Relaxed structures: In5Ga3P8

The amount of Al in In5Ga3P8 was varied, by putting it in place of one Ga atom (site 1 of 3) in cells of 48 and 32 atoms. In each cell the atoms and the lattice relaxed.

In5Ga3P8 (R3m), relaxed in HSE06:
{"group": "R3m", "cell": {"a": 4.057, "c": 79.783}, "sites": [["Ga", "3a", 0, 0, 0.0011], ["Ga", "3a", 0, 0, 0.3732], ["Ga", "3a", 0, 0, 0.8755], ["In", "3a", 0, 0, 0.1243], ["In", "3a", 0, 0, 0.2499], ["In", "3a", 0, 0, 0.5011], ["In", "3a", 0, 0, 0.6267], ["In", "3a", 0, 0, 0.7476], ["P", "3a", 0, 0, 0.0925], ["P", "3a", 0, 0, 0.2179], ["P", "3a", 0, 0, 0.3434], ["P", "3a", 0, 0, 0.4692], ["P", "3a", 0, 0, 0.5948], ["P", "3a", 0, 0, 0.7156], ["P", "3a", 0, 0, 0.8459], ["P", "3a", 0, 0, 0.9715]]}

In5Ga3P8 (R3m), relaxed in r2SCAN+D4:
{"group": "R3m", "cell": {"a": 4.04, "c": 79.543}, "sites": [["Ga", "3a", 0, 0, 0.0011], ["Ga", "3a", 0, 0, 0.3731], ["Ga", "3a", 0, 0, 0.8755], ["In", "3a", 0, 0, 0.1243], ["In", "3a", 0, 0, 0.2499], ["In", "3a", 0, 0, 0.5011], ["In", "3a", 0, 0, 0.6267], ["In", "3a", 0, 0, 0.7474], ["P", "3a", 0, 0, 0.0924], ["P", "3a", 0, 0, 0.2178], ["P", "3a", 0, 0, 0.3434], ["P", "3a", 0, 0, 0.4693], ["P", "3a", 0, 0, 0.5949], ["P", "3a", 0, 0, 0.7154], ["P", "3a", 0, 0, 0.846], ["P", "3a", 0, 0, 0.9716]]}

In5Ga3P8 (R3m), relaxed in CAM-B3LYP:
{"group": "R3m", "cell": {"a": 4.052, "c": 79.868}, "sites": [["Ga", "3a", 0, 0, 0.1246], ["Ga", "3a", 0, 0, 0.6269], ["Ga", "3a", 0, 0, 0.999], ["In", "3a", 0, 0, 0.2523], ["In", "3a", 0, 0, 0.3734], ["In", "3a", 0, 0, 0.4989], ["In", "3a", 0, 0, 0.7501], ["In", "3a", 0, 0, 0.8756], ["P", "3a", 0, 0, 0.0286], ["P", "3a", 0, 0, 0.1542], ["P", "3a", 0, 0, 0.2843], ["P", "3a", 0, 0, 0.4052], ["P", "3a", 0, 0, 0.5308], ["P", "3a", 0, 0, 0.6566], ["P", "3a", 0, 0, 0.7821], ["P", "3a", 0, 0, 0.9075]]}

Al substituting for Ga (site 1 of 3) in In5Ga3P8 (R3m), 11.1% Al, relaxed in HSE06:
48
Lattice="6.0863 -3.5127 0.0018 0.0006 -7.0244 0.0047 0.0021 2.3592 -26.5926" pbc="T T T"
P 0.002 -4.668 -24.307
P 4.06 -4.668 -24.316
P 2.031 -1.156 -24.309
In 2.032 -5.837 -23.394
In 6.087 -5.838 -23.394
In 4.059 -2.327 -23.396
P 2.031 -5.841 -20.854
P 0.002 -2.328 -20.856
P 4.059 -2.328 -20.856
In 4.06 -7.011 -19.932
In 2.031 -3.498 -19.935
In 0.002 0.014 -19.937
P 4.059 -7.014 -17.377
P 2.03 -3.501 -17.379
P 0.002 0.011 -17.381
Ga 0.002 -4.671 -16.656
Ga 4.059 -4.671 -16.657
Ga 2.03 -1.159 -16.658
P 0.002 -4.674 -14.293
P 4.059 -4.675 -14.294
P 2.03 -1.162 -14.295
In 2.03 -5.844 -13.378
In 0.001 -2.332 -13.38
In 4.059 -2.333 -13.381
P 2.03 -5.847 -10.836
P 0.001 -2.335 -10.838
P 4.058 -2.335 -10.839
In 4.059 -7.018 -9.915
In 2.03 -3.505 -9.918
In 0.001 0.007 -9.92
P 4.059 -7.02 -7.373
P 2.03 -3.508 -7.376
P 0.001 0.004 -7.378
In 0.001 -4.678 -6.454
In 4.058 -4.678 -6.454
In 2.029 -1.166 -6.456
P 6.086 -8.192 -3.899
P 4.058 -4.683 -3.901
P 2.03 -1.168 -3.902
Ga 2.027 -5.849 -3.173
Ga 0.003 -2.337 -3.175
Ga 4.058 -2.341 -3.176
P 2.032 -5.857 -0.798
P 6.085 -5.855 -0.798
P 4.057 -2.339 -0.801
Al 4.058 -7.024 -0.082
Ga 2.029 -3.513 -0.082
Ga 0 0.001 -0.084

Al substituting for Ga (site 1 of 3) in In5Ga3P8 (R3m), 11.1% Al, relaxed in PBEsol:
48
Lattice="6.0583 -3.4994 -0.0015 0.0016 -6.9961 0 0.0059 2.332 -26.4864" pbc="T T T"
P 0.007 -4.664 -24.226
P 4.045 -4.665 -24.229
P 2.025 -1.167 -24.226
In 2.026 -5.831 -23.308
In 0.006 -2.332 -23.307
In 4.044 -2.333 -23.308
P 2.025 -5.831 -20.778
P 0.006 -2.332 -20.777
P 4.044 -2.332 -20.778
In 4.045 -6.997 -19.854
In 2.025 -3.499 -19.854
In 0.005 0 -19.853
P 4.044 -6.997 -17.31
P 2.024 -3.499 -17.309
P 0.004 0 -17.309
Ga 0.005 -4.664 -16.598
Ga 4.043 -4.665 -16.598
Ga 2.023 -1.167 -16.598
P 0.004 -4.664 -14.247
P 4.043 -4.665 -14.248
P 2.023 -1.166 -14.248
In 2.024 -5.831 -13.331
In 0.004 -2.332 -13.331
In 4.042 -2.333 -13.331
P 2.023 -5.831 -10.801
P 0.003 -2.332 -10.8
P 4.041 -2.333 -10.801
In 4.042 -6.997 -9.879
In 2.022 -3.499 -9.878
In 0.002 0 -9.878
P 4.042 -6.997 -7.348
P 2.022 -3.499 -7.347
P 0.002 0 -7.347
In 0.002 -4.664 -6.422
In 4.041 -4.665 -6.423
In 2.021 -1.166 -6.423
P 6.059 -8.163 -3.88
P 4.041 -4.666 -3.879
P 2.022 -1.166 -3.879
Ga 2.018 -5.829 -3.162
Ga 0.004 -2.33 -3.162
Ga 4.039 -2.336 -3.163
P 2.018 -5.829 -0.799
P 0.003 -2.331 -0.799
P 4.039 -2.335 -0.8
Al 4.04 -6.997 -0.093
Ga 2.02 -3.499 -0.092
Ga 0 0 -0.092

Al substituting for Ga (site 1 of 3) in In5Ga3P8 (R3m), 11.1% Al, relaxed in r2SCAN:
48
Lattice="6.0835 -3.512 0.0006 0.0009 -7.0225 0.0019 0.0012 2.3479 -26.6024" pbc="T T T"
P 0.002 -4.676 -24.327
P 4.057 -4.676 -24.334
P 2.029 -1.165 -24.328
In 2.03 -5.846 -23.408
In 0.001 -2.334 -23.409
In 4.057 -2.335 -23.409
P 2.03 -5.847 -20.868
P 0.002 -2.336 -20.869
P 4.057 -2.336 -20.869
In 4.057 -7.017 -19.939
In 2.029 -3.506 -19.94
In 0.001 0.006 -19.94
P 4.057 -7.019 -17.382
P 2.029 -3.507 -17.382
P 0.001 0.004 -17.383
Ga 0.001 -4.677 -16.668
Ga 4.057 -4.677 -16.668
Ga 2.029 -1.166 -16.669
P 0.002 -4.678 -14.311
P 4.057 -4.679 -14.311
P 2.029 -1.167 -14.312
In 2.029 -5.849 -13.389
In 0.001 -2.337 -13.39
In 4.056 -2.337 -13.39
P 2.029 -5.85 -10.846
P 0.001 -2.338 -10.847
P 4.056 -2.339 -10.847
In 4.057 -7.02 -9.919
In 2.028 -3.509 -9.92
In 0 0.003 -9.921
P 4.057 -7.021 -7.377
P 2.029 -3.51 -7.379
P 0.001 0.002 -7.38
In 0.001 -4.68 -6.451
In 4.056 -4.68 -6.451
In 2.028 -1.169 -6.452
P 0.001 -4.681 -3.897
P 4.056 -4.681 -3.897
P 2.028 -1.17 -3.897
Ga 2.027 -5.85 -3.17
Ga 0.002 -2.338 -3.171
Ga 4.056 -2.342 -3.171
P 2.029 -5.854 -0.801
P 0.001 -2.341 -0.802
P 4.055 -2.341 -0.802
Al 4.057 -7.022 -0.086
Ga 2.028 -3.512 -0.085
Ga 6.083 -3.511 -0.085

Al substituting for Ga (site 1 of 3) in In5Ga3P8 (R3m), 11.1% Al, relaxed in r2SCAN+D4:
48
Lattice="6.0664 -3.4993 -0.0022 0.0017 -6.9956 -0.0038 0.0007 2.3176 -26.5276" pbc="T T T"
P 0.002 -4.677 -24.272
P 4.046 -4.678 -24.275
P 2.024 -1.179 -24.27
In 2.025 -5.842 -23.351
In 6.068 -5.843 -23.351
In 4.045 -2.346 -23.349
P 2.024 -5.842 -20.817
P 0.002 -2.343 -20.815
P 4.045 -2.344 -20.815
In 4.046 -7.007 -19.89
In 2.024 -3.509 -19.888
In 0.001 -0.011 -19.886
P 4.047 -7.006 -17.34
P 2.024 -3.508 -17.338
P 0.001 -0.01 -17.336
Ga 0.002 -4.672 -16.622
Ga 4.045 -4.673 -16.622
Ga 2.023 -1.175 -16.621
P 0.002 -4.671 -14.275
P 4.046 -4.672 -14.275
P 2.023 -1.174 -14.273
In 2.024 -5.837 -13.357
In 0.001 -2.339 -13.355
In 4.045 -2.34 -13.355
P 2.024 -5.836 -10.822
P 0.001 -2.338 -10.82
P 4.045 -2.339 -10.821
In 4.046 -7.002 -9.897
In 2.023 -3.503 -9.895
In 0 -0.005 -9.893
P 4.046 -7.001 -7.361
P 2.023 -3.502 -7.359
P 0.001 -0.004 -7.357
In 0.001 -4.667 -6.432
In 4.045 -4.668 -6.432
In 2.022 -1.17 -6.429
P 6.067 -8.165 -3.885
P 4.045 -4.669 -3.882
P 2.024 -1.169 -3.878
Ga 2.02 -5.83 -3.166
Ga 0.003 -2.332 -3.165
Ga 4.044 -2.338 -3.164
P 2.024 -5.834 -0.805
P 0.004 -2.33 -0.803
P 4.042 -2.333 -0.803
Al 4.047 -6.995 -0.095
Ga 2.022 -3.5 -0.094
Ga 6.065 -3.498 -0.094

Al substituting for Ga (site 1 of 3) in In5Ga3P8 (R3m), 16.7% Al, relaxed in HSE06:
32
Lattice="2.0298 -3.5156 0 4.0595 0 0 0 2.3438 53.1367" pbc="T T T"
P 4.06 0 2.275
In 2.03 -1.172 3.187
P 2.03 -1.172 5.728
In 4.06 -2.344 6.648
P 4.06 -2.344 9.203
Ga 4.06 0 9.923
P 4.06 0 12.284
In 2.03 -1.172 13.196
P 2.03 -1.172 15.738
In 4.06 -2.344 16.656
P 4.06 -2.344 19.198
In 4.06 0 20.118
P 4.06 0 22.673
Ga 2.03 -1.172 23.399
P 2.03 -1.172 25.778
Al 4.06 -2.344 26.482
P 2.03 1.172 28.839
In 4.06 0 29.756
P 4.06 0 32.296
In 2.03 -1.172 33.216
P 2.03 -1.172 35.771
Ga 2.03 1.172 36.491
P 2.03 1.172 38.852
In 4.06 0 39.764
P 4.06 0 42.306
In 2.03 -1.172 43.224
P 2.03 -1.172 45.766
In 2.03 1.172 46.686
P 2.03 1.172 49.241
Ga 4.06 0 49.962
P 4.06 0 52.332
Ga 2.03 -1.172 53.05

Al substituting for Ga (site 1 of 3) in In5Ga3P8 (R3m), 16.7% Al, relaxed in PBEsol:
32
Lattice="2.0221 -3.5024 0 4.0442 0 0 0 2.335 52.902" pbc="T T T"
P 4.044 0 2.258
In 2.022 -1.168 3.169
P 2.022 -1.168 5.7
In 4.044 -2.335 6.619
P 4.045 -2.335 9.164
Ga 4.045 0 9.871
P 4.045 0 12.222
In 2.022 -1.168 13.133
P 2.022 -1.168 15.664
In 4.045 -2.335 16.581
P 4.044 -2.335 19.112
In 4.044 0 20.031
P 4.044 0 22.575
Ga 2.022 -1.168 23.29
P 2.022 -1.167 25.66
Al 4.044 -2.335 26.358
P 2.022 1.168 28.712
In 4.044 0 29.63
P 4.044 0 32.158
In 2.022 -1.167 33.077
P 2.022 -1.167 35.622
Ga 2.022 1.168 36.329
P 2.022 1.168 38.679
In 4.044 0 39.591
P 4.044 0 42.121
In 2.022 -1.167 43.039
P 2.022 -1.167 45.57
In 2.022 1.168 46.488
P 2.022 1.168 49.034
Ga 4.044 0 49.742
P 4.044 0 52.103
Ga 2.022 -1.167 52.81

Al substituting for Ga (site 1 of 3) in In5Ga3P8 (R3m), 16.7% Al, relaxed in r2SCAN:
32
Lattice="2.0294 -3.515 0 4.0588 0 0 0 2.3433 53.1564" pbc="T T T"
P 4.059 0 2.266
In 2.029 -1.172 3.183
P 2.029 -1.172 5.725
In 4.059 -2.343 6.649
P 4.059 -2.343 9.207
Ga 4.059 0 9.923
P 4.059 0 12.278
In 2.029 -1.172 13.194
P 2.029 -1.172 15.737
In 4.059 -2.343 16.66
P 4.059 -2.343 19.203
In 4.059 0 20.128
P 4.059 0 22.685
Ga 2.029 -1.172 23.409
P 2.029 -1.172 25.783
Al 4.059 -2.343 26.488
P 2.029 1.172 28.845
In 4.059 0 29.769
P 4.059 0 32.31
In 2.029 -1.172 33.235
P 2.029 -1.172 35.792
Ga 2.029 1.172 36.508
P 2.029 1.172 38.863
In 4.059 0 39.78
P 4.059 0 42.323
In 2.029 -1.172 43.246
P 2.029 -1.172 45.789
In 2.029 1.172 46.713
P 2.029 1.172 49.27
Ga 4.059 0 49.987
P 4.059 0 52.352
Ga 2.029 -1.172 53.068

Al substituting for Ga (site 1 of 3) in In5Ga3P8 (R3m), 16.7% Al, relaxed in r2SCAN+D4:
32
Lattice="2.0221 -3.5023 0 4.0442 0 0 0 2.3349 52.9849" pbc="T T T"
P 4.044 0 2.256
In 2.022 -1.167 3.172
P 2.022 -1.167 5.705
In 4.044 -2.335 6.629
P 4.044 -2.335 9.177
Ga 4.044 0 9.889
P 4.044 0 12.236
In 2.022 -1.167 13.152
P 2.022 -1.167 15.685
In 4.044 -2.335 16.608
P 4.044 -2.335 19.142
In 4.044 0 20.066
P 4.044 0 22.614
Ga 2.022 -1.167 23.333
P 2.022 -1.167 25.7
Al 4.044 -2.335 26.401
P 2.022 1.167 28.75
In 4.044 0 29.673
P 4.044 0 32.205
In 2.022 -1.167 33.129
P 2.022 -1.167 35.677
Ga 2.022 1.167 36.389
P 2.022 1.167 38.736
In 4.044 0 39.652
P 4.044 0 42.185
In 2.022 -1.167 43.108
P 2.022 -1.167 45.642
In 2.022 1.167 46.566
P 2.022 1.167 49.114
Ga 4.044 0 49.826
P 4.044 0 52.184
Ga 2.022 -1.167 52.894

Al substituting for Ga (site 1 of 3) in In5Ga3P8 (R3m), 16.7% Al, relaxed in CAM-B3LYP:
32
Lattice="2.0261 -3.5093 0 4.0522 0 0 0 2.3395 53.2432" pbc="T T T"
P 4.052 0 2.286
In 2.026 -1.17 3.198
P 2.026 -1.17 5.741
In 4.052 -2.34 6.661
P 4.052 -2.34 9.217
Ga 4.052 0 9.95
P 4.052 0 12.314
In 2.026 -1.17 13.226
P 2.026 -1.17 15.77
In 4.052 -2.34 16.687
P 4.052 -2.34 19.231
In 4.052 0 20.151
P 4.052 0 22.706
Ga 2.026 -1.17 23.445
P 2.026 -1.17 25.823
Al 4.052 -2.34 26.543
P 2.026 1.17 28.903
In 4.052 0 29.821
P 4.052 0 32.363
In 2.026 -1.17 33.282
P 2.026 -1.17 35.838
Ga 2.026 1.17 36.571
P 2.026 1.17 38.935
In 4.052 0 39.847
P 4.052 0 42.391
In 2.026 -1.17 43.309
P 2.026 -1.17 45.852
In 2.026 1.17 46.772
P 2.026 1.17 49.328
Ga 4.052 0 50.063
P 4.052 0 52.435
Ga 2.026 -1.17 53.166
